Relaxed structures: HfZr

In HfZr, every Hf atom was replaced by Mg, Al, Ga or Y. Each began in the structure of HfZr, and the atoms and the lattice relaxed within its symmetry.

HfZr (P-6m2), relaxed in PBE (VASP):
{"group": "P-6m2", "cell": {"a": 3.215, "c": 5.121}, "sites": [["Hf", "1d", "1/3", "2/3", 0.5], ["Zr", "1a", 0, 0, 0]]}

MgZr (P-6m2), relaxed in PBE (VASP):
{"group": "P-6m2", "cell": {"a": 3.055, "c": 5.524}, "sites": [["Mg", "1d", "1/3", "2/3", 0.5], ["Zr", "1a", 0, 0, 0]]}

MgZr (P-6m2), relaxed in PBEsol (Quantum ESPRESSO):
{"group": "P-6m2", "cell": {"a": 3.019, "c": 5.469}, "sites": [["Mg", "1d", "1/3", "2/3", 0.5], ["Zr", "1a", 0, 0, 0]]}

MgZr (P-6m2), relaxed in r2SCAN (VASP):
{"group": "P-6m2", "cell": {"a": 3.045, "c": 5.529}, "sites": [["Mg", "1d", "1/3", "2/3", 0.5], ["Zr", "1a", 0, 0, 0]]}

AlZr (P-6m2), relaxed in PBE (VASP):
{"group": "P-6m2", "cell": {"a": 3.069, "c": 4.928}, "sites": [["Al", "1d", "1/3", "2/3", 0.5], ["Zr", "1a", 0, 0, 0]]}

AlZr (P-6m2), relaxed in PBEsol (Quantum ESPRESSO):
{"group": "P-6m2", "cell": {"a": 3.029, "c": 4.89}, "sites": [["Al", "1d", "1/3", "2/3", 0.5], ["Zr", "1a", 0, 0, 0]]}

GaZr (P-6m2), unstable to distortion according to a learned potential, relaxed in PBE (VASP):
{"group": "P-6m2", "cell": {"a": 3.118, "c": 4.764}, "sites": [["Ga", "1d", "1/3", "2/3", 0.5], ["Zr", "1a", 0, 0, 0]]}

GaZr (P-6m2), unstable to distortion according to a learned potential, relaxed in PBEsol (Quantum ESPRESSO):
{"group": "P-6m2", "cell": {"a": 3.066, "c": 4.709}, "sites": [["Ga", "1d", "1/3", "2/3", 0.5], ["Zr", "1a", 0, 0, 0]]}

GaZr (P-6m2), unstable to distortion according to a learned potential, relaxed in r2SCAN (VASP):
{"group": "P-6m2", "cell": {"a": 3.139, "c": 4.669}, "sites": [["Ga", "1d", "1/3", "2/3", 0.5], ["Zr", "1a", 0, 0, 0]]}

YZr (P-6m2), relaxed in PBE (VASP):
{"group": "P-6m2", "cell": {"a": 3.419, "c": 5.383}, "sites": [["Y", "1d", "1/3", "2/3", 0.5], ["Zr", "1a", 0, 0, 0]]}

YZr (P-6m2), relaxed in PBEsol (Quantum ESPRESSO):
{"group": "P-6m2", "cell": {"a": 3.36, "c": 5.326}, "sites": [["Y", "1d", "1/3", "2/3", 0.5], ["Zr", "1a", 0, 0, 0]]}

YZr (P-6m2), relaxed in r2SCAN (VASP):
{"group": "P-6m2", "cell": {"a": 3.44, "c": 5.374}, "sites": [["Y", "1d", "1/3", "2/3", 0.5], ["Zr", "1a", 0, 0, 0]]}

GaZr (P-6m2), held on the lattice of HfZr, relaxed in PBE (VASP):
{"group": "P-6m2", "cell": {"a": 3.215, "c": 5.121}, "sites": [["Ga", "1d", "1/3", "2/3", 0.5], ["Zr", "1a", 0, 0, 0]]}

GaZr (P-6m2), held on the lattice of HfZr, relaxed in PBEsol (Quantum ESPRESSO):
{"group": "P-6m2", "cell": {"a": 3.173, "c": 5.064}, "sites": [["Ga", "1d", "1/3", "2/3", 0.5], ["Zr", "1a", 0, 0, 0]]}

GaZr (P-6m2), held on the lattice of HfZr, relaxed in r2SCAN (VASP):
{"group": "P-6m2", "cell": {"a": 3.219, "c": 5.096}, "sites": [["Ga", "1d", "1/3", "2/3", 0.5], ["Zr", "1a", 0, 0, 0]]}
